Relaxed structures: CaBr2

A uniaxial stress strained CaBr2 along [110]. Positive strain is tensile. The atoms and the rest of the lattice relaxed, so that the only stress is the imposed one.

CaBr2 (P42/mnm), relaxed in PBEsol (VASP):
{"group": "P4_2/mnm", "cell": {"a": 6.74, "c": 4.329}, "sites": [["Br", "4f", 0.1976, 0.8024, 0.5], ["Ca", "2a", 0, 0, 0]]}

CaBr2 (P42/mnm), relaxed in PBE (GPAW):
{"group": "P4_2/mnm", "cell": {"a": 6.869, "c": 4.402}, "sites": [["Br", "4f", 0.1971, 0.8029, 0.5], ["Ca", "2a", 0, 0, 0]]}

CaBr2 (P42/mnm), -2% uniaxial strain along [110], relaxed in PBEsol (VASP):
{"group": "Cmmm", "cell": {"a": 9.342, "b": 9.498, "c": 4.382}, "sites": [["Br", "4g", 0.1964, 0.5, 0], ["Br", "4j", 0, 0.1969, 0.5], ["Ca", "2a", 0, 0, 0], ["Ca", "2c", 0, 0.5, 0.5]]}

CaBr2 (P42/mnm), -2% uniaxial strain along [110], relaxed in PBE (GPAW):
{"group": "Cmmm", "cell": {"a": 9.521, "b": 9.687, "c": 4.45}, "sites": [["Br", "4g", 0.1963, 0.5, 0], ["Br", "4j", 0, 0.1967, 0.5], ["Ca", "2a", 0, 0, 0], ["Ca", "2c", 0, 0.5, 0.5]]}

CaBr2 (P42/mnm), -1% uniaxial strain along [110], relaxed in PBEsol (VASP):
{"group": "Cmmm", "cell": {"a": 9.437, "b": 9.516, "c": 4.355}, "sites": [["Br", "4g", 0.1971, 0.5, 0], ["Br", "4j", 0, 0.1973, 0.5], ["Ca", "2a", 0, 0, 0], ["Ca", "2c", 0, 0.5, 0.5]]}

CaBr2 (P42/mnm), -1% uniaxial strain along [110], relaxed in PBE (GPAW):
{"group": "Cmmm", "cell": {"a": 9.618, "b": 9.701, "c": 4.425}, "sites": [["Br", "4g", 0.1967, 0.5, 0], ["Br", "4j", 0, 0.1969, 0.5], ["Ca", "2a", 0, 0, 0], ["Ca", "2c", 0, 0.5, 0.5]]}

CaBr2 (P42/mnm), +1% uniaxial strain along [110], relaxed in PBEsol (VASP):
{"group": "Cmmm", "cell": {"a": 9.548, "b": 9.628, "c": 4.305}, "sites": [["Br", "4h", 0.1979, 0, 0.5], ["Br", "4i", 0, 0.302, 0], ["Ca", "2a", 0, 0, 0], ["Ca", "2c", 0, 0.5, 0.5]]}

CaBr2 (P42/mnm), +1% uniaxial strain along [110], relaxed in PBE (GPAW):
{"group": "Cmmm", "cell": {"a": 9.727, "b": 9.812, "c": 4.38}, "sites": [["Br", "4h", 0.1972, 0, 0.5], ["Br", "4i", 0, 0.3028, 0], ["Ca", "2a", 0, 0, 0], ["Ca", "2c", 0, 0.5, 0.5]]}

CaBr2 (P42/mnm), +2% uniaxial strain along [110], relaxed in PBEsol (VASP):
{"group": "Cmmm", "cell": {"a": 9.562, "b": 9.723, "c": 4.283}, "sites": [["Br", "4h", 0.1981, 0, 0.5], ["Br", "4i", 0, 0.3017, 0], ["Ca", "2a", 0, 0, 0], ["Ca", "2c", 0, 0.5, 0.5]]}

CaBr2 (P42/mnm), +2% uniaxial strain along [110], relaxed in PBE (GPAW):
{"group": "Cmmm", "cell": {"a": 9.739, "b": 9.909, "c": 4.36}, "sites": [["Br", "4h", 0.1973, 0, 0.5], ["Br", "4i", 0, 0.3027, 0], ["Ca", "2a", 0, 0, 0], ["Ca", "2c", 0, 0.5, 0.5]]}

CaBr2 (P42/mnm), +2% uniaxial strain along [110], other dimensions held, relaxed in PBEsol (VASP):
{"group": "Cmmm", "cell": {"a": 9.532, "b": 9.723, "c": 4.329}, "sites": [["Br", "4h", 0.1973, 0, 0.5], ["Br", "4i", 0, 0.3025, 0], ["Ca", "2a", 0, 0, 0], ["Ca", "2c", 0, 0.5, 0.5]]}

CaBr2 (P42/mnm), +2% uniaxial strain along [110], other dimensions held, relaxed in PBE (GPAW):
{"group": "Cmmm", "cell": {"a": 9.715, "b": 9.909, "c": 4.402}, "sites": [["Br", "4h", 0.1966, 0, 0.5], ["Br", "4i", 0, 0.3033, 0], ["Ca", "2a", 0, 0, 0], ["Ca", "2c", 0, 0.5, 0.5]]}
